Tetragonal Sr2NiZnN from first principles

The starting structure is a calculated one from the Alexandria database (agm001620437).

How was it computed?
We optimised the atoms and lattice with plane-wave PBEsol in our DFT code, keeping the symmetry. For comparison we relaxed it with the hybrid HSE06 (our DFT code).

Computing times, on virtual CPUs of a shared AMD EPYC server
Method | k-points | One run
PBEsol (our DFT code) | 7×7×11 | 22 s on 1 CPU
r2SCAN (our DFT code) | 7×7×11 | 32 s on 1 CPU
HSE06 (our DFT code) | 6×6×9 | 61 s on 4 CPUs
One run is the wall time to compute the 5-atom cell from scratch, at fixed geometry with those k-points, plus any analysis of its bands, orbitals and charges, which differs between methods.

The properties listed below are for a state with no moment on Ni. The plasma energy is the unscreened one, from the bands' slopes on the Fermi surface, which was sampled on a fine grid of its own, and not on the k-mesh. It is not the plasmon's energy, which is shifted by transitions between bands. Among metals that have been measured, Drude fits to optical data mostly come within 10% of such values for simple and noble metals. They are up to about 40% lower for transition metals and their compounds, and lower still for strongly correlated ones. The mean over directions is a root mean square, and can be far from the value in any one direction: here the values in the basal plane and along c differ by a factor of up to 1.8. The resistivity is only the part that phonons cause in a perfect, ordered crystal, by the Boltzmann equation with harmonic phonons and no thermal expansion. In tests, half of 74 compounds measured 1.1 to 2 times r2SCAN's value, or 1.2 to 2.1 times PBEsol's, in part from their defects. A quarter measured more, carbides often several times as much, and a few about a third less than was computed. The mean over directions is the inverse of the mean conductivity, and is near a polycrystal's value. HSE06 tends to make a metal's bands too wide and its moments too large, so a GGA is often nearer to measurement.

Where are the atoms?
The crystal is tetragonal (P4/mmm). Its primitive cell in fractional coordinates:
a, b, c = 5.359, 5.359, 3.556 Å; α, β, γ = 90°, 90°, 90°
N 0 0 0.5
Ni 0 0 0
Zn 0.5 0.5 0
Sr 0 0.5 0.5
Sr 0.5 0 0.5

What is known of its stability?
At 0 K, PBEsol finds no imaginary vibration in a supercell of 80 atoms, though r2SCAN in our DFT code finds an imaginary vibration in a supercell of 80 atoms, which may only come from too few k-points.

What does the calculation predict?
Property | Method and value
Formation energy (eV/atom) | PBEsol gives −0.385, HSE06 gives −0.237
Volume per atom (Å³) | PBEsol gives 20.43, HSE06 gives 21.16
Resistivity from phonons at 300 K (mean over directions), in μΩ cm | PBEsol gives 17.0
Drude plasma energy (mean over directions), in eV | PBEsol gives 4.56

It has no band gap in PBEsol. It has none in HSE06 either. Local-orbital LDA in the program SIESTA disagrees on the formation energy, giving −0.534 eV/atom.